V5W4Ru (P4/mmm)

The starting structure is a calculated one from the Alexandria database (agm003639532).

Structure relaxed by r2SCAN in our DFT code. Also run on that structure: the hybrid HSE06 (our DFT code) and the hybrid HSE12s+SOC (our DFT code). Relaxed separately: PBEsol (our DFT code).

Computing times, on virtual CPUs of a shared AMD EPYC server
Method | k-points | One run
r2SCAN (our DFT code) | 10×10×2 | 53 s on 1 CPU
r2SCAN (VASP) | 10×10×2 | not given
PBEsol (our DFT code) | 10×10×2 | 57 s on 1 CPU
r2SCAN+D3(BJ)-ATM (our DFT code) | 10×10×2 | 33 s on 1 CPU
HSE06 (our DFT code) | 10×10×2 | 42 s on 6 CPUs
HSE12s+SOC (our DFT code) | 10×10×2 | 1.8 min on 16 CPUs
One run is the wall time to compute the 10-atom cell from scratch, at fixed geometry with those k-points, plus any analysis of its bands, orbitals and charges, which differs between methods.

HSE06 tends to make a metal's bands too wide and its moments too large, so a GGA is often nearer to measurement. HSE12s+SOC tends to make a metal's bands too wide and its moments too large, so a GGA is often nearer to measurement. HSE12s is a refit of the screened hybrid HSE06, with more exact exchange of half the range. The density of states is a broadened average over interpolated bands, and can be 20% or more from the value at the Fermi level itself.

{"space_group": "P4/mmm (No. 123)", "abc_angstrom": [3.046, 3.046, 15.32], "angles": [90, 90, 90], "sites": [["V", "1a", 0, 0, 0], ["V", "2g", 0, 0, 0.2023], ["V", "2g", 0, 0, 0.402], ["Ru", "1d", 0.5, 0.5, 0.5], ["W", "2h", 0.5, 0.5, 0.1008], ["W", "2h", 0.5, 0.5, 0.3024]]}

Property | Method and value
Formation energy (eV/atom) | r2SCAN gives −0.163, PBEsol gives −0.145
Volume per atom (Å³) | r2SCAN gives 14.21, PBEsol gives 13.97
Bulk modulus (GPa) | PBEsol gives 269
Density of states at E_F (states/eV per atom) | r2SCAN gives 0.55, HSE06 gives 0.45, PBEsol gives 0.58, HSE12s+SOC gives 0.48
Shear modulus (GPa) | PBEsol gives 94
Debye temperature from elasticity (K) | PBEsol gives 374
Highest phonon at Γ (cm⁻¹) | PBEsol gives 328

It has no band gap in r2SCAN, and the states at the Fermi level are mainly V d and W d. It has none in HSE06 or HSE12s+SOC either. The machine-learned potential SevenNet-0 disagrees on the shear modulus, giving 28 GPa.

At 0 K, PBEsol finds no imaginary vibration at the zone centre.